Computed properties of TiPt2Se4Te2 (P-3m1)

The starting structure is that of PtSe2 (P-3m1), with 1/3 of the Pt replaced by Ti and 1/3 of the Se replaced by Te in one ordered arrangement.

r2SCAN+D3(BJ): meta-GGA DFT (our DFT code), gave the structure
HSE06+D3(BJ): hybrid DFT (our DFT code), relaxed for itself
rVV10: plane-wave DFT (our DFT code), relaxed for itself

Computing times, on virtual CPUs of a shared AMD EPYC server
Method | k-points | One run
r2SCAN+D3(BJ) (our DFT code) | 9×9×2 | 80 s on 1 CPU
r2SCAN+D3(BJ) (VASP) | 9×9×2 | not given
rVV10 (our DFT code) | 9×9×2 | 57 s on 1 CPU
v2-sregTM (VASP) | 9×9×2 | not given
r2SCAN+rVV10 (VASP) | 9×9×2 | not given
HSE06+D3(BJ) (our DFT code) | 9×9×2 | 44 s on 12 CPUs
One run is the wall time to compute the 9-atom cell from scratch, at fixed geometry with those k-points, plus any analysis of its bands, orbitals and charges, which differs between methods.

HSE06+D3(BJ) (our DFT code): In tests on layered crystals, this functional made a layer's own lattice about 1% too small, and put the layers about 3% too close. HSE06+D3(BJ) tends to make a metal's bands too wide and its moments too large, so a GGA is often nearer to measurement. The density of states is a broadened average over interpolated bands, and can be 20% or more from the value at the Fermi level itself. The spins were started parallel, and another order may lie lower. The k-mesh alone can make changes of about 3% in the density of states, so its trend here is hardly resolved.

The crystal is trigonal (P-3m1). Its primitive cell in POSCAR format:
TiPt2Se4Te2
1.0
1.8949 0 3.2821
1.8949 0 -3.2821
0 16.5991 0
Ti Se Te Pt
1 4 2 2
Direct
0 0 0
0.6667 0.3333 0.9143
0.3333 0.6667 0.0857
0.6667 0.3333 0.5727
0.3333 0.6667 0.4273
0.3333 0.6667 0.7385
0.6667 0.3333 0.2615
0 0 0.6511
0 0 0.3489

Property | r2SCAN+D3(BJ) | HSE06+D3(BJ) | rVV10
Formation energy (eV/atom) | −0.684 | −0.696 | −0.554
Spin moment per atom (μB) | 0.03 | 0.03 | 0.03
Volume per atom (Å³) | 22.94 | 21.31 | 23.97
Bulk modulus (GPa) | n/a | n/a | 48
Density of states at E_F (states/eV per atom) | 0.30 | 0.22 | 0.40
Shear modulus (GPa) | n/a | n/a | 25

It has no band gap in r2SCAN+D3(BJ). It has none in HSE06+D3(BJ) either.

At 0 K, r2SCAN+D3(BJ) finds no imaginary vibration at the zone centre, though HSE06+D3(BJ) finds it unstable, with imaginary vibration at the zone centre (down to 93i cm⁻¹).